Relaxed structures: TiRuC

In TiRuC, every Ru atom was replaced by V, Mo or W. Each began in the structure of TiRuC, and the atoms and the lattice relaxed within its symmetry.

TiRuC (Pmn21), relaxed in r2SCAN (our DFT code):
{"group": "Pmn2_1", "cell": {"a": 3.022, "b": 4.975, "c": 4.739}, "sites": [["C", "2a", 0, 0.7728, 0.003], ["Ru", "2a", 0, 0.1156, 0.7584], ["Ti", "2a", 0, 0.3904, 0.2386]]}

TiRuC (Pmn21), relaxed in PBEsol (our DFT code):
{"group": "Pmn2_1", "cell": {"a": 3.0, "b": 4.956, "c": 4.697}, "sites": [["C", "2a", 0, 0.7694, 0.0043], ["Ru", "2a", 0, 0.1103, 0.7576], ["Ti", "2a", 0, 0.3908, 0.2381]]}

TiRuC (Pmn21), relaxed in LDA (VASP):
{"group": "Pmn2_1", "cell": {"a": 2.981, "b": 4.937, "c": 4.658}, "sites": [["C", "2a", 0, 0.768, 0.0043], ["Ru", "2a", 0, 0.1101, 0.7591], ["Ti", "2a", 0, 0.3901, 0.2366]]}

TiRuC (Pmn21), relaxed in BEEF-vdW (VASP):
{"group": "Pmn2_1", "cell": {"a": 3.034, "b": 5.004, "c": 4.758}, "sites": [["C", "2a", 0, 0.7696, 0.0034], ["Ru", "2a", 0, 0.1122, 0.7576], ["Ti", "2a", 0, 0.3912, 0.239]]}

TiRuC (Pmn21), relaxed in r2SCAN+SOC (our DFT code):
{"group": "Pmn2_1", "cell": {"a": 3.022, "b": 4.977, "c": 4.738}, "sites": [["C", "2a", 0, 0.7726, 0.003], ["Ru", "2a", 0, 0.1154, 0.7584], ["Ti", "2a", 0, 0.3904, 0.2386]]}

TiVC (Pmn21), relaxed in PBEsol (our DFT code):
{"group": "Pmn2_1", "cell": {"a": 3.005, "b": 4.847, "c": 4.849}, "sites": [["C", "2a", 0, 0.7636, 0.003], ["Ti", "2a", 0, 0.4525, 0.2967], ["V", "2a", 0, 0.046, 0.7003]]}

TiVC (Pmn21), relaxed in LDA (VASP):
{"group": "Pmn2_1", "cell": {"a": 2.986, "b": 4.812, "c": 4.817}, "sites": [["C", "2a", 0, 0.7637, 0.003], ["Ti", "2a", 0, 0.4536, 0.2976], ["V", "2a", 0, 0.0449, 0.6994]]}

TiVC (Pmn21), relaxed in BEEF-vdW (VASP):
{"group": "Pmn2_1", "cell": {"a": 3.038, "b": 4.89, "c": 4.898}, "sites": [["C", "2a", 0, 0.7635, 0.0029], ["Ti", "2a", 0, 0.4532, 0.2971], ["V", "2a", 0, 0.0456, 0.7]]}

TiVC (Pmn21), relaxed in r2SCAN+SOC (our DFT code):
{"group": "Pmn2_1", "cell": {"a": 3.026, "b": 4.876, "c": 4.879}, "sites": [["C", "2a", 0, 0.7646, 0.003], ["Ti", "2a", 0, 0.4516, 0.2957], ["V", "2a", 0, 0.0478, 0.7014]]}

TiMoC (Pmn21), relaxed in PBEsol (our DFT code):
{"group": "Pmn2_1", "cell": {"a": 2.961, "b": 5.255, "c": 4.719}, "sites": [["C", "2a", 0, 0.7482, 0.0019], ["Mo", "2a", 0, 0.0909, 0.7571], ["Ti", "2a", 0, 0.4048, 0.241]]}

TiMoC (Pmn21), relaxed in LDA (VASP):
{"group": "Pmn2_1", "cell": {"a": 2.947, "b": 5.226, "c": 4.688}, "sites": [["C", "2a", 0, 0.7475, 0.0017], ["Mo", "2a", 0, 0.0915, 0.7584], ["Ti", "2a", 0, 0.4043, 0.2399]]}

TiMoC (Pmn21), relaxed in BEEF-vdW (VASP):
{"group": "Pmn2_1", "cell": {"a": 2.989, "b": 5.308, "c": 4.764}, "sites": [["C", "2a", 0, 0.7482, 0.0018], ["Mo", "2a", 0, 0.0915, 0.7573], ["Ti", "2a", 0, 0.4046, 0.2409]]}

TiMoC (Pmn21), relaxed in r2SCAN+SOC (our DFT code):
{"group": "Pmn2_1", "cell": {"a": 2.975, "b": 5.302, "c": 4.75}, "sites": [["C", "2a", 0, 0.7482, 0.0017], ["Mo", "2a", 0, 0.0916, 0.7574], ["Ti", "2a", 0, 0.4042, 0.2409]]}

TiWC (Pmn21), relaxed in PBEsol (our DFT code):
{"group": "Pmn2_1", "cell": {"a": 2.95, "b": 5.285, "c": 4.724}, "sites": [["C", "2a", 0, 0.7468, 0.0013], ["Ti", "2a", 0, 0.406, 0.2416], ["W", "2a", 0, 0.0895, 0.757]]}

TiWC (Pmn21), relaxed in LDA (VASP):
{"group": "Pmn2_1", "cell": {"a": 2.938, "b": 5.258, "c": 4.697}, "sites": [["C", "2a", 0, 0.7459, 0.0011], ["Ti", "2a", 0, 0.4058, 0.241], ["W", "2a", 0, 0.09, 0.758]]}

TiWC (Pmn21), relaxed in BEEF-vdW (VASP):
{"group": "Pmn2_1", "cell": {"a": 2.975, "b": 5.338, "c": 4.765}, "sites": [["C", "2a", 0, 0.7469, 0.0013], ["Ti", "2a", 0, 0.4058, 0.2414], ["W", "2a", 0, 0.0899, 0.7573]]}

TiWC (Pmn21), relaxed in r2SCAN+SOC (our DFT code):
{"group": "Pmn2_1", "cell": {"a": 2.962, "b": 5.324, "c": 4.745}, "sites": [["C", "2a", 0, 0.7472, 0.0012], ["Ti", "2a", 0, 0.4052, 0.2413], ["W", "2a", 0, 0.0899, 0.7575]]}
